Relaxed structures: Tb2CoGa8

The amount of Ge in Tb2CoGa8 was varied, by putting it in place of one Ga atom (site 2 of 3) in cells of 22 and 11 atoms. In each cell the atoms and the lattice relaxed.

Tb2CoGa8 (P4/mmm), spin-polarized, not the ground state, relaxed in PBEsol:
{"group": "P4/mmm", "cell": {"a": 4.161, "c": 10.876}, "sites": [["Co", "1a", 0, 0, 0], ["Ga", "2e", 0, 0.5, 0.5], ["Ga", "2h", 0.5, 0.5, 0.3052], ["Ga", "4i", 0, 0.5, 0.1177], ["Tb", "2g", 0, 0, 0.306]]}

Tb2CoGa8 (P4/mmm), spin-polarized, not the ground state, relaxed in r2SCAN:
{"group": "P4/mmm", "cell": {"a": 4.2, "c": 10.967}, "sites": [["Co", "1a", 0, 0, 0], ["Ga", "2e", 0, 0.5, 0.5], ["Ga", "2h", 0.5, 0.5, 0.3029], ["Ga", "4i", 0, 0.5, 0.1161], ["Tb", "2g", 0, 0, 0.3057]]}

Tb2CoGa8 (P4/mmm), spin-polarized, not the ground state, relaxed in HSE06:
{"group": "P4/mmm", "cell": {"a": 4.21, "c": 11.07}, "sites": [["Co", "1a", 0, 0, 0], ["Ga", "2e", 0, 0.5, 0.5], ["Ga", "2h", 0.5, 0.5, 0.3026], ["Ga", "4i", 0, 0.5, 0.1151], ["Tb", "2g", 0, 0, 0.3054]]}

Ge substituting for Ga (site 2 of 3) in Tb2CoGa8 (P4/mmm), 6.25% Ge, spin-polarized, not the ground state, relaxed in PBEsol:
{"group": "I4mm", "cell": {"a": 5.876, "c": 21.846}, "sites": [["Co", "4b", 0, 0.5, 0.0001], ["Ga", "2a", 0, 0, 0.3474], ["Ga", "2a", 0, 0, 0.6525], ["Ga", "2a", 0, 0, 0.8483], ["Ga", "8c", 0.2481, 0.2481, 0.7509], ["Ga", "8c", 0.2487, 0.2487, 0.5579], ["Ga", "8c", 0.2499, 0.2499, 0.4409], ["Ge", "2a", 0, 0, 0.1529], ["Tb", "4b", 0, 0.5, 0.1531], ["Tb", "4b", 0, 0.5, 0.347]]}

Ge substituting for Ga (site 2 of 3) in Tb2CoGa8 (P4/mmm), 6.25% Ge, spin-polarized, not the ground state, relaxed in r2SCAN:
{"group": "I4mm", "cell": {"a": 5.937, "c": 22.005}, "sites": [["Co", "4b", 0, 0.5, 0.0001], ["Ga", "2a", 0, 0, 0.3485], ["Ga", "2a", 0, 0, 0.6503], ["Ga", "2a", 0, 0, 0.85], ["Ga", "8c", 0.2467, 0.2467, 0.7509], ["Ga", "8c", 0.2487, 0.2487, 0.5573], ["Ga", "8c", 0.2495, 0.2495, 0.4415], ["Ge", "2a", 0, 0, 0.1513], ["Tb", "4b", 0, 0.5, 0.1531], ["Tb", "4b", 0, 0.5, 0.3472]]}

Ge substituting for Ga (site 2 of 3) in Tb2CoGa8 (P4/mmm), 12.5% Ge, spin-polarized, not the ground state, relaxed in PBEsol:
11
Lattice="4.1507 0 0 0 4.1507 0 0 0 10.9744" pbc="T T T"
Co 0 0 0.002
Ga 2.075 0 1.254
Ga 0 2.075 1.254
Tb 0 0 3.362
Ge 2.075 2.075 3.354
Ga 2.075 0 5.524
Ga 0 2.075 5.524
Tb 0 0 7.62
Ga 2.075 2.075 7.639
Ga 2.075 0 9.67
Ga 0 2.075 9.67

Ge substituting for Ga (site 2 of 3) in Tb2CoGa8 (P4/mmm), 12.5% Ge, spin-polarized, not the ground state, relaxed in r2SCAN:
11
Lattice="4.197 0 0 0 4.197 0 0 0 11.0525" pbc="T T T"
Co 0 0 0.006
Ga 2.099 0 1.244
Ga 0 2.099 1.244
Ge 2.099 2.099 3.323
Tb 0 0 3.39
Ga 2.099 0 5.569
Ga 0 2.099 5.569
Tb 0 0 7.681
Ga 2.099 2.099 7.725
Ga 2.099 0 9.756
Ga 0 2.099 9.756

Ge substituting for Ga (site 2 of 3) in Tb2CoGa8 (P4/mmm), 12.5% Ge, spin-polarized, not the ground state, relaxed in HSE06:
11
Lattice="4.2053 0 0 0 4.2053 0 0 0 11.1625" pbc="T T T"
Co 0 0 0.009
Ga 2.103 0 1.247
Ga 0 2.103 1.247
Ge 2.103 2.103 3.346
Tb 0 0 3.422
Ga 2.103 0 5.621
Ga 0 2.103 5.621
Tb 0 0 7.76
Ga 2.103 2.103 7.813
Ga 2.103 0 9.863
Ga 0 2.103 9.863
